Relaxed structures: TiRe

In TiRe, every Re atom was replaced by Fe, Mo or Tc. Each began in the structure of TiRe, and the atoms and the lattice relaxed within its symmetry.

TiRe (Pm-3m), relaxed in PBEsol (VASP):
{"group": "Pm-3m", "cell": {"a": 3.082}, "sites": [["Re", "1a", 0, 0, 0], ["Ti", "1b", 0.5, 0.5, 0.5]]}

TiRe (Pm-3m), relaxed in LDA (Quantum ESPRESSO):
{"group": "Pm-3m", "cell": {"a": 3.059}, "sites": [["Re", "1a", 0, 0, 0], ["Ti", "1b", 0.5, 0.5, 0.5]]}

TiTc (Pm-3m), relaxed in PBEsol (VASP):
{"group": "Pm-3m", "cell": {"a": 3.066}, "sites": [["Tc", "1a", 0, 0, 0], ["Ti", "1b", 0.5, 0.5, 0.5]]}

TiTc (Pm-3m), relaxed in LDA (Quantum ESPRESSO):
{"group": "Pm-3m", "cell": {"a": 3.042}, "sites": [["Tc", "1a", 0, 0, 0], ["Ti", "1b", 0.5, 0.5, 0.5]]}

TiTc (Pm-3m), relaxed in r2SCAN (VASP):
{"group": "Pm-3m", "cell": {"a": 3.093}, "sites": [["Tc", "1a", 0, 0, 0], ["Ti", "1b", 0.5, 0.5, 0.5]]}

TiFe (Pm-3m), held on the lattice of TiRe, spin-polarized, relaxed in PBEsol (VASP):
{"group": "Pm-3m", "cell": {"a": 3.082}, "sites": [["Fe", "1a", 0, 0, 0], ["Ti", "1b", 0.5, 0.5, 0.5]]}

TiFe (Pm-3m), held on the lattice of TiRe, spin-polarized, relaxed in LDA (Quantum ESPRESSO):
{"group": "Pm-3m", "cell": {"a": 3.059}, "sites": [["Fe", "1a", 0, 0, 0], ["Ti", "1b", 0.5, 0.5, 0.5]]}

TiFe (Pm-3m), held on the lattice of TiRe, spin-polarized, relaxed in r2SCAN (VASP) (doubtful):
{"group": "Pm-3m", "cell": {"a": 3.104}, "sites": [["Fe", "1a", 0, 0, 0], ["Ti", "1b", 0.5, 0.5, 0.5]]}
